Computed properties of Y2NOCl (P3m1)

This crystal was derived from Ac2NOCl (P3m1) by replacing Ac by Y.

PBEsol: plane-wave DFT (our DFT code), gave the structure
HSE06: hybrid DFT (VASP), at the PBEsol geometry
SevenNet-l3i5: machine-learned potential, relaxed for itself
r2SCAN: meta-GGA DFT (our DFT code), relaxed for itself

Computing times, on virtual CPUs of a shared AMD EPYC server
Method | k-points | One run
PBEsol (our DFT code) | 9×9×5 | 29 s on 1 CPU
r2SCAN (our DFT code) | 9×9×5 | 22 s on 1 CPU
HSE06 (VASP) | 10×10×6 | not given
SevenNet-l3i5 | n/a | under 1 s on 1 CPU
One run is the wall time to compute the 5-atom cell from scratch, at fixed geometry with those k-points, plus any analysis of its bands, orbitals and charges, which differs between methods. HSE06 (VASP) takes its exact exchange from every second k-point along each axis.

The HSE06 k-mesh misses a band edge, which was reached by a step of 0.11 eV along the PBEsol bands.

data_Y2NOCl
_symmetry_space_group_name_H-M 'P3m1'
_symmetry_Int_Tables_number 156
_cell_length_a 3.8
_cell_length_b 3.8
_cell_length_c 6.871
_cell_angle_alpha 90
_cell_angle_beta 90
_cell_angle_gamma 120
loop_
_atom_site_label
_atom_site_fract_x
_atom_site_fract_y
_atom_site_fract_z
N1 0.3333 0.6667 0.0712
O1 0 0 0.3469
Cl1 0.6667 0.3333 0.6873
Y1 0 0 0.0062
Y2 0.3333 0.6667 0.3884

At 0 K, PBEsol finds no imaginary vibration at the zone centre.

Property | PBEsol | HSE06 | SevenNet-l3i5 | r2SCAN
Band gap (eV) | 2.74 | 4.02 | n/a | 3.21
Formation energy (eV/atom) | −2.601 | n/a | −2.497 | −2.815
Volume per atom (Å³) | 17.18 | n/a | 18.11 | 17.67
Bulk modulus (GPa) | 85 | n/a | 79 | 85
Harmonic-mean electron mass (m_e) | n/a | n/a | n/a | 0.551
Shear modulus (GPa) | 38 | n/a | 30 | 39
Debye temperature from elasticity (K) | 369 | n/a | 332 | 372
Highest TO phonon at Γ (cm⁻¹) | 553 | n/a | 526 | 558

In PBEsol the gap is indirect; the conduction edge is mainly Y d.